Crystal record: ZnTlGaSe2Te2 (C2)

This crystal was built from CdInGaSe2Te2 (C2) by replacing Cd by Zn, then replacing In by Tl.

How was it computed?
We optimised the atoms and lattice with plane-wave PBEsol in VASP, keeping the symmetry. We then ran the hybrid HSE06 (VASP) on the result. For comparison we relaxed it with the machine-learned potential PET-OMat-S and r2SCAN (GPAW).

Computing times, on virtual CPUs of a shared Intel Xeon server
Method | k-points | One run
PBEsol (VASP) | 5×5×6 | not given
r2SCAN (GPAW) | 5×5×6 | 3.8 min on 8 CPUs
TASK (VASP) | 5×5×6 | not given
HSE03 (VASP) | 3×3×3 | not given
HSE06 (VASP) | 3×3×3 | not given
PET-OMat-S | n/a | under 1 s on 1 CPU
One run is the wall time to compute the 7-atom cell from scratch, at fixed geometry with those k-points, plus any analysis of its bands, orbitals and charges, which differs between methods. Semilocal runs correct the energies, forces and stresses of HSE03 (VASP) and HSE06 (VASP) for a coarse k-mesh, and a single run's time leaves them out.

Spin-orbit coupling is left out of the properties listed below, though the crystal holds Te and Tl. The HSE06 k-mesh is coarse, which can put its gap about 0.05 eV off.

What does the calculation predict?
Property | PBEsol | HSE06 | PET-OMat-S | r2SCAN
Band gap (eV) | 0.20 | 0.91 | n/a | 0.60
Formation energy (eV/atom) | −0.330 | n/a | −0.380 | −0.480
Volume per atom (Å³) | 28.89 | n/a | 31.04 | 29.84
Bulk modulus (GPa) | 32 | n/a | 26 | 33
Harmonic-mean electron mass (m_e) | n/a | 0.193 | n/a | 0.197
Harmonic-mean hole mass (m_e) | n/a | 0.22 | n/a | 0.23
Shear modulus (GPa) | 17 | n/a | 15 | 19
Debye temperature from elasticity (K) | 181 | n/a | 173 | 188

What is known of its stability?
At 0 K, PBEsol finds no imaginary vibration at the zone centre.

Where are the atoms?
{"space_group": "C2 (No. 5)", "abc_angstrom": [8.265, 11.31, 5.982], "angles": [90, 133.67, 90], "sites": [["Ga", "2b", 0, 0.2636, 0.5], ["Se", "4c", 0.2369, 0.8636, 0.0022], ["Zn", "2a", 0, 0.9961, 0], ["Tl", "2a", 0, 0.5053, 0], ["Te", "4c", 0.2554, 0.1478, 0.4624]]}

Tl has 2 Se at 2.71 and 2 Te at 2.84 Å; Zn has 2 Se at 2.46 and 2 Te at 2.64 Å; Ga has 2 Se at 2.44 and 2 Te at 2.62 Å.